Crystal record: Ba2YO3F (P4/nmm)

The starting structure is a calculated one, made by putting other elements into a structure from the Materials Project or the Crystallography Open Database and relaxing it with the learned potential PET-OMat.

The geometry is from HSE06 (our DFT code, 420 eV cutoff) under symmetry constraints. Values from r2SCAN (our DFT code), the machine-learned potential SevenNet-0 and r2SCAN+D3(BJ) (our DFT code) follow a separate relaxation.

Computing times, on virtual CPUs of a shared AMD EPYC server
Method | k-points | One run
HSE06 (our DFT code) | 6×6×2 | 99 s on 2 CPUs
r2SCAN (our DFT code) | 6×6×2 | 80 s on 1 CPU
r2SCAN+D3(BJ) (our DFT code) | 6×6×2 | 49 s on 2 CPUs
TM (VASP) | 6×6×2 | not given
HSE12s (VASP) | 3×3×1 | not given
SevenNet-0 | n/a | under 1 s on 1 CPU
One run is the wall time to compute the 14-atom cell from scratch, at fixed geometry with those k-points, plus any analysis of its bands, orbitals and charges, which differs between methods.

The crystal is tetragonal, P4/nmm (No. 129, origin choice 1), with a = 4.367 Å, c = 13.630 Å. Its sites are O 2c (0, 1/2, 0.0810), 4f (0, 0, 0.2635); F 2c (0, 1/2, 0.4264); Y 2c (0, 1/2, 0.2402); Ba 2c (1/2, 0, 0.1011), 2c (1/2, 0, 0.3789). Y has 1 F at 2.54 and 5 O at 2.17 to 2.21 Å.

Property | HSE06 | r2SCAN | SevenNet-0 | r2SCAN+D3(BJ)
Band gap (eV) | 4.94 | 3.87 | n/a | 3.87
Formation energy (eV/atom) | −3.302 | −3.477 | −3.205 | −3.529
Volume per atom (Å³) | 18.57 | 18.61 | 19.36 | 18.41
Harmonic-mean electron mass (m_e) | n/a | 0.691 | n/a | 0.681
Harmonic-mean hole mass (m_e) | n/a | 1.21 | n/a | 1.21
Highest TO phonon at Γ (cm⁻¹) | n/a | n/a | 534 | n/a

Local-orbital BLYP in the program SIESTA disagrees on the harmonic-mean electron mass, giving 0.425 m_e.

At 0 K, PBEsol in our DFT code finds it unstable, with imaginary vibration at the zone centre (down to 40i cm⁻¹), though local-orbital BLYP in the program SIESTA finds no imaginary vibration at the zone centre.